Relaxed structures: S

Biaxial strain was applied to pure S in the (100) plane. Positive strain is tensile. The atoms and the rest of the lattice relaxed, so that the only stress is the imposed one.

S (C2/c), -1.5% biaxial strain in the (100) plane, relaxed in HSE06+D3 (VASP):
{"group": "C2/c", "cell": {"a": 12.986, "b": 10.367, "c": 8.581, "beta": 107.02}, "sites": [["S", "8f", 0.0737, 0.0392, 0.7327], ["S", "8f", 0.0738, 0.4382, 0.2331], ["S", "8f", 0.0765, 0.1881, 0.5759], ["S", "8f", 0.1613, 0.4134, 0.8667], ["S", "8f", 0.2017, 0.3005, 0.7001]]}

S (C2/c), -1.5% biaxial strain in the (100) plane, relaxed in rev-vdW-DF2 (VASP):
{"group": "C2/c", "cell": {"a": 12.823, "b": 9.998, "c": 8.054, "beta": 107.45}, "sites": [["S", "8f", 0.0752, 0.4297, 0.2306], ["S", "8f", 0.076, 0.0304, 0.7331], ["S", "8f", 0.077, 0.1878, 0.5595], ["S", "8f", 0.1711, 0.4173, 0.8791], ["S", "8f", 0.2105, 0.3005, 0.6943]]}

S (C2/c), -1.5% biaxial strain in the (100) plane, relaxed in r2SCAN+D3(BJ) (VASP):
{"group": "C2/c", "cell": {"a": 12.785, "b": 10.067, "c": 8.11, "beta": 107.16}, "sites": [["S", "8f", 0.074, 0.4323, 0.2286], ["S", "8f", 0.0751, 0.0345, 0.7321], ["S", "8f", 0.0769, 0.1886, 0.5622], ["S", "8f", 0.1706, 0.4181, 0.8716], ["S", "8f", 0.2081, 0.3013, 0.6905]]}

S (C2/c), -0.75% biaxial strain in the (100) plane, relaxed in HSE06+D3 (VASP):
{"group": "C2/c", "cell": {"a": 12.921, "b": 10.446, "c": 8.646, "beta": 107.45}, "sites": [["S", "8f", 0.0739, 0.041, 0.7326], ["S", "8f", 0.0741, 0.4393, 0.2332], ["S", "8f", 0.076, 0.1889, 0.5768], ["S", "8f", 0.1624, 0.4132, 0.8661], ["S", "8f", 0.2021, 0.3008, 0.7006]]}

S (C2/c), -0.75% biaxial strain in the (100) plane, relaxed in rev-vdW-DF2 (VASP):
{"group": "C2/c", "cell": {"a": 12.747, "b": 10.074, "c": 8.116, "beta": 107.68}, "sites": [["S", "8f", 0.0757, 0.4301, 0.231], ["S", "8f", 0.0762, 0.0317, 0.7324], ["S", "8f", 0.0766, 0.1879, 0.5601], ["S", "8f", 0.1713, 0.4168, 0.8778], ["S", "8f", 0.2106, 0.301, 0.6945]]}

S (C2/c), -0.75% biaxial strain in the (100) plane, relaxed in r2SCAN+D3(BJ) (VASP):
{"group": "C2/c", "cell": {"a": 12.708, "b": 10.144, "c": 8.172, "beta": 107.44}, "sites": [["S", "8f", 0.0745, 0.4329, 0.229], ["S", "8f", 0.0753, 0.0358, 0.7315], ["S", "8f", 0.0765, 0.1887, 0.5628], ["S", "8f", 0.1709, 0.4176, 0.8705], ["S", "8f", 0.2082, 0.3018, 0.6907]]}

S (C2/c), +0.75% biaxial strain in the (100) plane, relaxed in HSE06+D3 (VASP):
{"group": "C2/c", "cell": {"a": 12.766, "b": 10.604, "c": 8.776, "beta": 108.24}, "sites": [["S", "8f", 0.0743, 0.0451, 0.7319], ["S", "8f", 0.0745, 0.191, 0.5779], ["S", "8f", 0.0747, 0.4413, 0.2331], ["S", "8f", 0.1648, 0.4128, 0.8641], ["S", "8f", 0.2031, 0.3019, 0.7002]]}

S (C2/c), +0.75% biaxial strain in the (100) plane, relaxed in rev-vdW-DF2 (VASP):
{"group": "C2/c", "cell": {"a": 12.587, "b": 10.226, "c": 8.238, "beta": 108.21}, "sites": [["S", "8f", 0.0755, 0.1885, 0.5611], ["S", "8f", 0.0766, 0.0344, 0.7309], ["S", "8f", 0.0766, 0.4311, 0.2316], ["S", "8f", 0.1722, 0.4161, 0.8752], ["S", "8f", 0.2108, 0.3019, 0.6942]]}

S (C2/c), +0.75% biaxial strain in the (100) plane, relaxed in r2SCAN+D3(BJ) (VASP):
{"group": "C2/c", "cell": {"a": 12.548, "b": 10.297, "c": 8.295, "beta": 108.12}, "sites": [["S", "8f", 0.0752, 0.1896, 0.5637], ["S", "8f", 0.0754, 0.4339, 0.2296], ["S", "8f", 0.0758, 0.0389, 0.7303], ["S", "8f", 0.1719, 0.4168, 0.8683], ["S", "8f", 0.2086, 0.3029, 0.6908]]}

S (C2/c), +1.5% biaxial strain in the (100) plane, relaxed in HSE06+D3 (VASP):
{"group": "C2/c", "cell": {"a": 12.669, "b": 10.683, "c": 8.841, "beta": 108.74}, "sites": [["S", "8f", 0.0732, 0.1924, 0.5778], ["S", "8f", 0.0746, 0.0476, 0.7312], ["S", "8f", 0.0749, 0.4421, 0.2325], ["S", "8f", 0.1667, 0.413, 0.8625], ["S", "8f", 0.2037, 0.3028, 0.699]]}

S (C2/c), +1.5% biaxial strain in the (100) plane, relaxed in rev-vdW-DF2 (VASP):
{"group": "C2/c", "cell": {"a": 12.508, "b": 10.302, "c": 8.3, "beta": 108.54}, "sites": [["S", "8f", 0.0748, 0.189, 0.5617], ["S", "8f", 0.0768, 0.036, 0.7302], ["S", "8f", 0.0771, 0.4316, 0.2317], ["S", "8f", 0.173, 0.4161, 0.874], ["S", "8f", 0.211, 0.3025, 0.6942]]}

S (C2/c), +1.5% biaxial strain in the (100) plane, relaxed in r2SCAN+D3(BJ) (VASP):
{"group": "C2/c", "cell": {"a": 12.468, "b": 10.374, "c": 8.357, "beta": 108.52}, "sites": [["S", "8f", 0.0745, 0.1903, 0.5642], ["S", "8f", 0.0758, 0.4344, 0.2298], ["S", "8f", 0.076, 0.0407, 0.7298], ["S", "8f", 0.1727, 0.4167, 0.8674], ["S", "8f", 0.2088, 0.3036, 0.6908]]}

S (C2/c), +1.5% biaxial strain in the (100) plane, other dimensions held, relaxed in HSE06+D3 (VASP):
{"group": "C2/c", "cell": {"a": 12.866, "b": 10.683, "c": 8.842, "beta": 108.02}, "sites": [["S", "8f", 0.0738, 0.0468, 0.7317], ["S", "8f", 0.0738, 0.4433, 0.2321], ["S", "8f", 0.074, 0.1913, 0.5786], ["S", "8f", 0.1638, 0.4122, 0.8615], ["S", "8f", 0.2014, 0.3017, 0.6987]]}

S (C2/c), +1.5% biaxial strain in the (100) plane, other dimensions held, relaxed in rev-vdW-DF2 (VASP):
{"group": "C2/c", "cell": {"a": 12.688, "b": 10.302, "c": 8.3, "beta": 108.18}, "sites": [["S", "8f", 0.0755, 0.1883, 0.5628], ["S", "8f", 0.076, 0.4323, 0.2312], ["S", "8f", 0.0761, 0.0355, 0.7312], ["S", "8f", 0.171, 0.416, 0.8735], ["S", "8f", 0.2092, 0.3017, 0.6945]]}

S (C2/c), +1.5% biaxial strain in the (100) plane, other dimensions held, relaxed in r2SCAN+D3(BJ) (VASP):
{"group": "C2/c", "cell": {"a": 12.649, "b": 10.374, "c": 8.357, "beta": 108.0}, "sites": [["S", "8f", 0.0747, 0.4357, 0.2293], ["S", "8f", 0.0753, 0.0401, 0.7306], ["S", "8f", 0.0754, 0.1895, 0.5652], ["S", "8f", 0.1707, 0.4162, 0.8667], ["S", "8f", 0.2072, 0.3025, 0.6909]]}
